Computed properties of In3Ga3NSb5 (Cm)

In3Ga3NSb5 was derived from In3Ga3PSb5 (Cm; itself made from InSb by substitution) by replacing P by N.

Method
PBE: plane-wave DFT (VASP), gave the structure
PET-OMAD-S: machine-learned potential, relaxed for itself

Computing times, on virtual CPUs of a shared server
Method | k-points | One run
PBE (VASP) | 8×8×3 | 4.6 min on 16 CPUs
PET-OMAD-S | n/a | under 1 s on 1 CPU
One run is the wall time to compute the 12-atom cell from scratch, at fixed geometry with those k-points, plus any analysis of its bands, orbitals and charges, which differs between methods.

The density of states is a broadened average over interpolated bands, and can be 20% or more from the value at the Fermi level itself.

Structure
The crystal is monoclinic (Cm). Its primitive cell in extended XYZ format, in Å:
12
Lattice="7.1575 -2.185 0.0482 7.1575 2.185 0.0482 -5.1307 0 11.1365" pbc="T T T"
N 11.748 0 0.563
Ga 13.682 0 0.198
Ga -2.428 0 5.506
Ga 8.019 0 3.639
In 1.426 0 7.508
In 4.098 0 1.474
In 5.376 0 9.852
Sb 5.39 0 4.118
Sb 2.466 0 10.113
Sb -1.346 0 8.008
Sb 9.279 0 5.952
Sb 1.243 0 2.113

Stability
At 0 K, PET-OMAD-S finds no imaginary vibration in a supercell of 48 atoms.

Properties
Property | PBE | PET-OMAD-S
Formation energy (eV/atom) | −0.021 | −0.012
Volume per atom (Å³) | 29.12 | 27.60
Bulk modulus (GPa) | n/a | 51
Density of states within 0.4 eV of E_F (states/eV per atom) | 0.14 | n/a

It has no band gap in PBE.